Relaxed structures: Fe2Pt3Al

In Fe2Pt3Al, the spins of the Fe atoms were started parallel, alternating in sign from one plane of Fe to the next, or absent. Indices refer to the conventional cell of the ordered crystal (Cmmm). On the tetragonal axes of the simpler crystal in which Al and Fe aren't told apart, (100) is of the type {110}. The atoms, the lattice and the sizes of the moments relaxed in each state.

Fe2Pt3Al (Cmmm), spins ferromagnetic, relaxed in PBEsol (VASP):
{"group": "Cmmm", "cell": {"a": 3.879, "b": 11.655, "c": 7.248}, "sites": [["Al", "4j", 0, 0.3415, 0.5], ["Fe", "2a", 0, 0, 0], ["Fe", "2d", 0, 0, 0.5], ["Fe", "4i", 0, 0.3316, 0], ["Pt", "4l", 0, 0.5, 0.244], ["Pt", "8n", 0, 0.1664, 0.2553]]}

Fe2Pt3Al (Cmmm), spins alternating (100) planes, relaxed in PBEsol (VASP):
{"group": "Cmmm", "cell": {"a": 3.876, "b": 11.651, "c": 7.25}, "sites": [["Al", "4j", 0, 0.3426, 0.5], ["Fe", "2a", 0, 0, 0], ["Fe", "2d", 0, 0, 0.5], ["Fe", "4i", 0, 0.3317, 0], ["Pt", "4l", 0, 0.5, 0.2419], ["Pt", "8n", 0, 0.1667, 0.2514]]}

Fe2Pt3Al (Cmmm), no spin, relaxed in PBEsol (VASP):
{"group": "Cmmm", "cell": {"a": 3.771, "b": 11.355, "c": 7.341}, "sites": [["Al", "4j", 0, 0.3454, 0.5], ["Fe", "2a", 0, 0, 0], ["Fe", "2d", 0, 0, 0.5], ["Fe", "4i", 0, 0.3326, 0], ["Pt", "4l", 0, 0.5, 0.2425], ["Pt", "8n", 0, 0.1667, 0.2454]]}
